Relaxed structures: Ti3Al

Biaxial strain was applied to Ti3Al in the (0001) plane. Positive strain is tensile. The atoms and the rest of the lattice relaxed, so that the only stress is the imposed one.

Ti3Al (P63/mmc), -0.75% biaxial strain in the (0001) plane, relaxed in PBEsol (VASP):
{"group": "P6_3/mmc", "cell": {"a": 5.64, "c": 4.623}, "sites": [["Al", "2c", "1/3", "2/3", 0.25], ["Ti", "6h", 0.1698, 0.3397, 0.75]]}

Ti3Al (P63/mmc), -0.75% biaxial strain in the (0001) plane, relaxed in PBE (GPAW):
{"group": "P6_3/mmc", "cell": {"a": 5.714, "c": 4.669}, "sites": [["Al", "2c", "1/3", "2/3", 0.25], ["Ti", "6h", 0.1699, 0.3397, 0.75]]}

Ti3Al (P63/mmc), -0.75% biaxial strain in the (0001) plane, relaxed in r2SCAN (VASP):
{"group": "P6_3/mmc", "cell": {"a": 5.709, "c": 4.647}, "sites": [["Al", "2c", "1/3", "2/3", 0.25], ["Ti", "6h", 0.1703, 0.3406, 0.75]]}

Ti3Al (P63/mmc), -1.5% biaxial strain in the (0001) plane, relaxed in PBEsol (VASP):
{"group": "P6_3/mmc", "cell": {"a": 5.598, "c": 4.641}, "sites": [["Al", "2c", "1/3", "2/3", 0.25], ["Ti", "6h", 0.1698, 0.3397, 0.75]]}

Ti3Al (P63/mmc), -1.5% biaxial strain in the (0001) plane, relaxed in PBE (GPAW):
{"group": "P6_3/mmc", "cell": {"a": 5.67, "c": 4.689}, "sites": [["Al", "2c", "1/3", "2/3", 0.25], ["Ti", "6h", 0.1699, 0.3398, 0.75]]}

Ti3Al (P63/mmc), -1.5% biaxial strain in the (0001) plane, relaxed in r2SCAN (VASP):
{"group": "P6_3/mmc", "cell": {"a": 5.666, "c": 4.665}, "sites": [["Al", "2c", "1/3", "2/3", 0.25], ["Ti", "6h", 0.1703, 0.3406, 0.75]]}

Ti3Al (P63/mmc), -2.25% biaxial strain in the (0001) plane, relaxed in PBEsol (VASP):
{"group": "P6_3/mmc", "cell": {"a": 5.555, "c": 4.658}, "sites": [["Al", "2c", "1/3", "2/3", 0.25], ["Ti", "6h", 0.1698, 0.3396, 0.75]]}

Ti3Al (P63/mmc), -2.25% biaxial strain in the (0001) plane, relaxed in PBE (GPAW):
{"group": "P6_3/mmc", "cell": {"a": 5.627, "c": 4.707}, "sites": [["Al", "2c", "1/3", "2/3", 0.25], ["Ti", "6h", 0.1699, 0.3398, 0.75]]}

Ti3Al (P63/mmc), -2.25% biaxial strain in the (0001) plane, relaxed in r2SCAN (VASP):
{"group": "P6_3/mmc", "cell": {"a": 5.623, "c": 4.683}, "sites": [["Al", "2c", "1/3", "2/3", 0.25], ["Ti", "6h", 0.1703, 0.3406, 0.75]]}

Ti3Al (P63/mmc), -2.25% biaxial strain in the (0001) plane, other dimensions held, relaxed in PBEsol (VASP):
{"group": "P6_3/mmc", "cell": {"a": 5.555, "c": 4.601}, "sites": [["Al", "2c", "1/3", "2/3", 0.25], ["Ti", "6h", 0.1698, 0.3396, 0.75]]}

Ti3Al (P63/mmc), -2.25% biaxial strain in the (0001) plane, other dimensions held, relaxed in PBE (GPAW):
{"group": "P6_3/mmc", "cell": {"a": 5.627, "c": 4.647}, "sites": [["Al", "2c", "1/3", "2/3", 0.25], ["Ti", "6h", 0.1699, 0.3399, 0.75]]}

Ti3Al (P63/mmc), -2.25% biaxial strain in the (0001) plane, other dimensions held, relaxed in r2SCAN (VASP):
{"group": "P6_3/mmc", "cell": {"a": 5.623, "c": 4.623}, "sites": [["Al", "2c", "1/3", "2/3", 0.25], ["Ti", "6h", 0.1703, 0.3406, 0.75]]}
